Relaxed structures: Ba2CaIn2Sb4

Superlattices of Ba2CaIn2Sb4 and Sr2CaIn2Sb4 were built with (100) interfaces. Each has n planes of Ba and then n of Sr, and n was varied. Indices refer to the conventional cell of the ordered crystal (C2/m). Each stands free: its atoms and lattice relaxed, so the two kinds of layer share one in-plane lattice. The two pure crystals are given unstrained, in the same structure.

Ba2CaIn2Sb4 (C2/m), relaxed in PBEsol (VASP):
{"group": "C2/m", "cell": {"a": 16.683, "b": 4.786, "c": 7.74, "beta": 109.02}, "sites": [["Ba", "4i", 0.1288, 0, 0.5811], ["Ca", "2a", 0, 0, 0], ["In", "4i", 0.1627, 0.5, 0.9911], ["Sb", "4i", 0.0008, 0.5, 0.2747], ["Sb", "4i", 0.2088, 0, 0.21]]}

BaSrCaIn2Sb4 (Cm), 1 + 1 superlattice, relaxed in PBEsol (VASP):
{"group": "Cm", "cell": {"a": 16.549, "b": 4.723, "c": 7.715, "beta": 108.38}, "sites": [["Ba", "2a", 0.1285, 0, 0.5777], ["Ca", "2a", 0, 0, 0.0043], ["In", "2a", 0.1644, 0.5, 0.9921], ["In", "2a", 0.3369, 0, 0.9992], ["Sb", "2a", 0.2135, 0, 0.2155], ["Sb", "2a", 0.2905, 0.5, 0.7778], ["Sb", "2a", 0.4938, 0, 0.2827], ["Sb", "2a", 0.5, 0, 0.7238], ["Sr", "2a", 0.3723, 0.5, 0.4269]]}

BaSrCaIn2Sb4 (P21/m), 2 + 2 superlattice, relaxed in PBEsol (VASP):
{"group": "P2_1/m", "cell": {"a": 7.706, "b": 4.727, "c": 15.872, "beta": 98.86}, "sites": [["Ba", "2e", 0.2018, 0.75, 0.622], ["Ca", "2e", 0.2456, 0.25, 0.2455], ["In", "2e", 0.0861, 0.75, 0.0834], ["In", "2e", 0.4211, 0.75, 0.411], ["Sb", "2e", 0.0377, 0.25, 0.7574], ["Sb", "2e", 0.2472, 0.25, 0.458], ["Sb", "2e", 0.262, 0.25, 0.0347], ["Sb", "2e", 0.4735, 0.25, 0.7526], ["Sr", "2e", 0.3065, 0.75, 0.8781]]}

Sr2CaIn2Sb4 (C2/m), relaxed in PBEsol (VASP):
{"group": "C2/m", "cell": {"a": 16.39, "b": 4.678, "c": 7.648, "beta": 108.11}, "sites": [["Ca", "2a", 0, 0, 0], ["In", "4i", 0.1644, 0.5, 0.0006], ["Sb", "4i", 0.0041, 0.5, 0.7152], ["Sb", "4i", 0.2144, 0, 0.2278], ["Sr", "4i", 0.1275, 0, 0.5727]]}
